Cu2GaScSe4 (I-4)

Cu2GaScSe4 was built from Cu2GaAlSe4 (I-4; itself made from CuGaSe2 by substitution) by replacing Al by Sc.

Structure relaxed by PBEsol in the program VASP. Also run on that structure: the hybrid HSEsol (our DFT code) and PBE+U (our DFT code; an effective U of 5 eV on Cu d and 4 eV on V d (orthogonalised atomic orbitals)). Relaxed separately: the machine-learned potential PET-OMat-S.

Computing times, on virtual CPUs of a shared Intel Xeon (Granite Rapids) server
Method | k-points | One run
PBEsol (VASP) | 6×6×6 | not given
PBE+U (our DFT code) | 6×6×6 | 73 s on 1 CPU
r2SCAN (our DFT code) | 6×6×6 | 75 s on 1 CPU
HSEsol (our DFT code) | 3×3×3 | 3.4 min on 1 CPU
PET-OMat-S | n/a | under 1 s on 1 CPU
One run is the wall time to compute the 8-atom cell from scratch, at fixed geometry with those k-points, plus any analysis of its bands, orbitals and charges, which differs between methods.

The HSEsol k-mesh misses a band edge, which was reached by a step of 0.29 eV along the PBEsol bands.

The crystal is tetragonal (I-4). Its primitive cell in extended XYZ format, in Å:
8
Lattice="-2.8024 -2.8024 5.746 2.8024 2.8024 5.746 -2.8024 2.8024 -5.746" pbc="T T T"
Sc 0 0 5.746
Cu 0 2.802 2.873
Cu 0 0 0
Ga -2.802 0 2.873
Se -4.269 1.315 -1.494
Se -1.488 1.467 7.24
Se -1.315 1.336 1.494
Se 1.467 1.488 4.252

Sc has 4 Se at 2.57 Å; Ga has 4 Se at 2.43 Å; Cu has 4 Se at 2.40 Å.

Band gap (eV): PBEsol gives 1.05, HSEsol gives 2.07, PBE+U gives 1.49
Formation energy (eV/atom): PBEsol gives −0.688, PET-OMat-S gives −0.710
Volume per atom (Å³): PBEsol gives 22.56, PET-OMat-S gives 23.63
Bulk modulus (GPa): PET-OMat-S gives 60

In PBEsol the gap is nearly direct; the valence edge is mainly Cu d and Se p; the conduction edge is mainly Sc d.

At 0 K, PET-OMat-S finds no imaginary vibration in a supercell of 64 atoms.